Relaxed structures: Ti5Mn4Cu

In Ti5Mn4Cu, every Ti atom was replaced by V, Nb or Hf. Each began in the structure of Ti5Mn4Cu, and the atoms and the lattice relaxed within its symmetry.

Ti5Mn4Cu (P4/mmm), relaxed in r2SCAN (VASP):
{"group": "P4/mmm", "cell": {"a": 2.988, "c": 14.923}, "sites": [["Cu", "1d", 0.5, 0.5, 0.5], ["Mn", "2h", 0.5, 0.5, 0.0994], ["Mn", "2h", 0.5, 0.5, 0.3013], ["Ti", "1a", 0, 0, 0], ["Ti", "2g", 0, 0, 0.197], ["Ti", "2g", 0, 0, 0.3892]]}

Ti5Mn4Cu (P4/mmm), relaxed in PBEsol (VASP):
{"group": "P4/mmm", "cell": {"a": 2.956, "c": 14.827}, "sites": [["Cu", "1d", 0.5, 0.5, 0.5], ["Mn", "2h", 0.5, 0.5, 0.0988], ["Mn", "2h", 0.5, 0.5, 0.2995], ["Ti", "1a", 0, 0, 0], ["Ti", "2g", 0, 0, 0.1968], ["Ti", "2g", 0, 0, 0.3891]]}

V5Mn4Cu (P4/mmm), relaxed in PBEsol (VASP):
{"group": "P4/mmm", "cell": {"a": 2.845, "c": 14.374}, "sites": [["Cu", "1d", 0.5, 0.5, 0.5], ["Mn", "2h", 0.5, 0.5, 0.0984], ["Mn", "2h", 0.5, 0.5, 0.2965], ["V", "1a", 0, 0, 0], ["V", "2g", 0, 0, 0.1968], ["V", "2g", 0, 0, 0.3912]]}

Nb5Mn4Cu (P4/mmm), relaxed in PBEsol (VASP):
{"group": "P4/mmm", "cell": {"a": 3.027, "c": 15.317}, "sites": [["Cu", "1d", 0.5, 0.5, 0.5], ["Mn", "2h", 0.5, 0.5, 0.0984], ["Mn", "2h", 0.5, 0.5, 0.296], ["Nb", "1a", 0, 0, 0], ["Nb", "2g", 0, 0, 0.1977], ["Nb", "2g", 0, 0, 0.3939]]}

V5Mn4Cu (P4/mmm), held on the lattice of Ti5Mn4Cu, relaxed in r2SCAN (VASP):
{"group": "P4/mmm", "cell": {"a": 2.987, "c": 14.928}, "sites": [["Cu", "1d", 0.5, 0.5, 0.5], ["Mn", "2h", 0.5, 0.5, 0.0982], ["Mn", "2h", 0.5, 0.5, 0.2965], ["V", "1a", 0, 0, 0], ["V", "2g", 0, 0, 0.1957], ["V", "2g", 0, 0, 0.3892]]}

V5Mn4Cu (P4/mmm), held on the lattice of Ti5Mn4Cu, relaxed in PBEsol (VASP):
{"group": "P4/mmm", "cell": {"a": 2.956, "c": 14.827}, "sites": [["Cu", "1d", 0.5, 0.5, 0.5], ["Mn", "2h", 0.5, 0.5, 0.0978], ["Mn", "2h", 0.5, 0.5, 0.295], ["V", "1a", 0, 0, 0], ["V", "2g", 0, 0, 0.1953], ["V", "2g", 0, 0, 0.3882]]}
